Relaxed structures: CsCuCl3

In CsCuCl3, every Cu atom was replaced by Mg or Cr. Each began in the structure of CsCuCl3, and the atoms and the lattice relaxed within its symmetry.

CsCuCl3 (P63/mmc), unstable to distortion according to a learned potential, relaxed in PBEsol (GPAW):
{"group": "P6_3/mmc", "cell": {"a": 7.021, "c": 5.87}, "sites": [["Cl", "6h", 0.158, 0.316, 0.25], ["Cs", "2d", "1/3", "2/3", 0.75], ["Cu", "2a", 0, 0, 0]]}

CsMgCl3 (P63/mmc), relaxed in PBEsol (GPAW):
{"group": "P6_3/mmc", "cell": {"a": 7.189, "c": 6.142}, "sites": [["Cl", "6h", 0.1576, 0.3151, 0.25], ["Cs", "2d", "1/3", "2/3", 0.75], ["Mg", "2a", 0, 0, 0]]}

CsCrCl3 (P63/mmc), spin-polarized, unstable to distortion according to a learned potential, relaxed in PBEsol (GPAW):
{"group": "P6_3/mmc", "cell": {"a": 7.124, "c": 6.03}, "sites": [["Cl", "6h", 0.158, 0.3161, 0.25], ["Cr", "2a", 0, 0, 0], ["Cs", "2d", "1/3", "2/3", 0.75]]}

CsCrCl3 (P63/mmc), held on the lattice of CsCuCl3, spin-polarized, relaxed in PBEsol (GPAW):
{"group": "P6_3/mmc", "cell": {"a": 7.07, "c": 5.879}, "sites": [["Cl", "6h", 0.1603, 0.3205, 0.25], ["Cr", "2a", 0, 0, 0], ["Cs", "2d", "1/3", "2/3", 0.75]]}
